Monoclinic NiAgZn4 from first principles

The starting structure is a calculated one from the Alexandria database (agm005860537).

We optimised the atoms and lattice with plane-wave r2SCAN in our DFT code, keeping the symmetry. We then ran the hybrid HSE06 (our DFT code) on the result. For comparison we relaxed it with PBEsol (our DFT code) and the machine-learned potential PET-OMat-S.

Computing times, on virtual CPUs of a shared AMD EPYC server
Method | k-points | One run
r2SCAN (our DFT code) | 15×15×7 | 2.7 min on 1 CPU
r2SCAN (VASP) | 15×15×7 | not given
PBEsol (our DFT code) | 15×15×7 | 1.8 min on 1 CPU
OFR2 (VASP) | 15×15×7 | not given
r2SCAN+rVV10 (our DFT code) | 15×15×7 | 80 s on 1 CPU
HSE06 (our DFT code) | 14×14×7 | 63 s on 16 CPUs
PET-OMat-S | n/a | under 1 s on 1 CPU
PBEsol+DMFT (w2dynamics) | 12×12×6 | not given
One run is the wall time to compute the 6-atom cell from scratch, at fixed geometry with those k-points, plus any analysis of its bands, orbitals and charges, which differs between methods. DMFT's k-points and times are for primitive cells, which can have fewer atoms, and one run covers its bands and all the iterations of its loop.

The properties listed below are for a state with no moment on Ni. HSE06 tends to make a metal's bands too wide and its moments too large, so a GGA is often nearer to measurement. The density of states is a broadened average over interpolated bands, and can be 20% or more from the value at the Fermi level itself.

The crystal is monoclinic (C2/m). Its primitive cell in fractional coordinates:
a, b, c = 4.874, 4.874, 6.492 Å; α, β, γ = 109.53°, 109.53°, 34.67°
Ni 0 0 0
Zn 0.33 0.33 0.6929
Zn 0.67 0.67 0.3071
Zn 0.3451 0.3451 0.1459
Zn 0.6549 0.6549 0.8541
Ag 0 0 0.5

Formation energy (eV/atom): r2SCAN gives −0.086, PBEsol gives −0.105, PET-OMat-S gives −0.099
Volume per atom (Å³): r2SCAN gives 13.70, PBEsol gives 13.49, PET-OMat-S gives 14.31
Bulk modulus (GPa): PBEsol gives 120, PET-OMat-S gives 97
Density of states at E_F (states/eV per atom): r2SCAN gives 0.29, HSE06 gives 0.22, PBEsol gives 0.30
Highest phonon at Γ (cm⁻¹): PBEsol gives 236, PET-OMat-S gives 220

It has no band gap in r2SCAN. It has none in HSE06 either. Dynamical mean-field theory (PBEsol+DMFT in w2dynamics; U = 8.5 eV and J = 0.93 eV on Ni d) describes the paramagnet at 600 K. Such results depend on U and J. The paramagnet is a Fermi liquid. It has a mass enhancement of 1.1 and no large unscreened d moment.

At 0 K, PBEsol finds no imaginary vibration at the zone centre, though PET-OMat-S finds a vibration that is very soft or unstable.